Relaxed structures: Se2Te

In Se2Te, a fraction x of the Te atoms was replaced by O. Every composition used one cell of 12 atoms with 4 of these sites, and the atoms and the lattice relaxed.

Se2Te (C2), relaxed in LDA (GPAW):
{"group": "C2", "cell": {"a": 7.028, "b": 4.0, "c": 5.387, "beta": 91.09}, "sites": [["Se", "4c", 0.1294, 0.9778, 0.6632], ["Te", "2a", 0, 0.5508, 0]]}

Se8Te3O (C2), relaxed in r2SCAN+rVV10 (VASP) (doubtful: it relaxed to a cell whose proportions differ from the given one's by over 8%):
{"group": "C2", "cell": {"a": 9.905, "b": 9.29, "c": 7.472, "beta": 92.44}, "sites": [["O", "2a", 0, 0.1332, 0], ["Se", "4c", 0.1447, 0.2359, 0.1059], ["Se", "4c", 0.1651, 0.9634, 0.6383], ["Se", "4c", 0.1835, 0.7399, 0.1069], ["Se", "4c", 0.1849, 0.4905, 0.603], ["Te", "2a", 0, 0.5507, 0], ["Te", "2b", 0, 0.3133, 0.5], ["Te", "2b", 0, 0.777, 0.5]]}

Se4TeO (C2), relaxed in LDA (GPAW):
{"group": "C2", "cell": {"a": 9.267, "b": 9.383, "c": 6.524, "beta": 94.66}, "sites": [["O", "2a", 0, 0.9282, 0], ["O", "2b", 0, 0.2229, 0.5], ["Se", "4c", 0.1382, 0.0413, 0.1436], ["Se", "4c", 0.1611, 0.324, 0.6155], ["Se", "4c", 0.1804, 0.7918, 0.6562], ["Se", "4c", 0.1906, 0.5735, 0.1086], ["Te", "2a", 0, 0.3797, 0], ["Te", "2b", 0, 0.6032, 0.5]]}

Se4TeO (C2), relaxed in r2SCAN+rVV10 (VASP):
{"group": "C2", "cell": {"a": 9.283, "b": 9.488, "c": 7.292, "beta": 93.05}, "sites": [["O", "2a", 0, 0.9231, 0], ["O", "2b", 0, 0.222, 0.5], ["Se", "4c", 0.13, 0.0306, 0.1419], ["Se", "4c", 0.157, 0.3205, 0.6038], ["Se", "4c", 0.1816, 0.7994, 0.6335], ["Se", "4c", 0.1968, 0.5746, 0.0717], ["Te", "2a", 0, 0.3871, 0], ["Te", "2b", 0, 0.6129, 0.5]]}

Se8TeO3 (C2), unstable to distortion according to a learned potential, relaxed in r2SCAN+rVV10 (VASP):
{"group": "C2", "cell": {"a": 8.91, "b": 9.032, "c": 7.16, "beta": 91.64}, "sites": [["O", "2a", 0, 0.4178, 0], ["O", "2a", 0, 0.9519, 0], ["O", "2b", 0, 0.681, 0.5], ["Se", "4c", 0.1401, 0.7934, 0.633], ["Se", "4c", 0.1417, 0.5361, 0.1292], ["Se", "4c", 0.1648, 0.0707, 0.0766], ["Se", "4c", 0.1904, 0.3137, 0.6084], ["Te", "2b", 0, 0.1166, 0.5]]}

Se2O (C2), relaxed in LDA (GPAW):
{"group": "C2", "cell": {"a": 6.287, "b": 3.84, "c": 4.323, "beta": 91.08}, "sites": [["O", "2a", 0, 0.3524, 0], ["Se", "4c", 0.1338, 0.0706, 0.3064]]}

Se2O (C2), relaxed in r2SCAN+rVV10 (VASP):
{"group": "C2", "cell": {"a": 6.759, "b": 4.077, "c": 4.308, "beta": 90.64}, "sites": [["O", "2a", 0, 0.6624, 0], ["Se", "4c", 0.1202, 0.922, 0.6972]]}
